Relaxed structures: CeCoSi

A uniaxial stress strained CeCoSi along [001]. Positive strain is tensile. Indices refer to the conventional cell of the ordered crystal (P4/nmm). The atoms and the rest of the lattice relaxed, so that the only stress is the imposed one.

CeCoSi (P4/nmm), -0.75% uniaxial strain along [001], spin-polarized, relaxed in PBEsol (VASP):
{"group": "P4/nmm", "origin": 2, "cell": {"a": 3.96, "c": 6.635}, "sites": [["Ce", "2c", 0.25, 0.25, 0.326], ["Co", "2a", 0.25, 0.75, 0], ["Si", "2c", 0.25, 0.25, 0.8205]]}

CeCoSi (P4/nmm), +0.75% uniaxial strain along [001], spin-polarized, relaxed in PBEsol (VASP):
{"group": "P4/nmm", "origin": 2, "cell": {"a": 3.941, "c": 6.735}, "sites": [["Ce", "2c", 0.25, 0.25, 0.3258], ["Co", "2a", 0.25, 0.75, 0], ["Si", "2c", 0.25, 0.25, 0.8222]]}

CeCoSi (P4/nmm), +1.5% uniaxial strain along [001], spin-polarized, relaxed in PBEsol (VASP):
{"group": "P4/nmm", "origin": 2, "cell": {"a": 3.931, "c": 6.785}, "sites": [["Ce", "2c", 0.25, 0.25, 0.3259], ["Co", "2a", 0.25, 0.75, 0], ["Si", "2c", 0.25, 0.25, 0.823]]}

CeCoSi (P4/nmm), +1.5% uniaxial strain along [001], other dimensions held, spin-polarized, relaxed in PBEsol (VASP):
{"group": "P4/nmm", "origin": 2, "cell": {"a": 3.95, "c": 6.785}, "sites": [["Ce", "2c", 0.25, 0.25, 0.3238], ["Co", "2a", 0.25, 0.75, 0], ["Si", "2c", 0.25, 0.25, 0.8236]]}
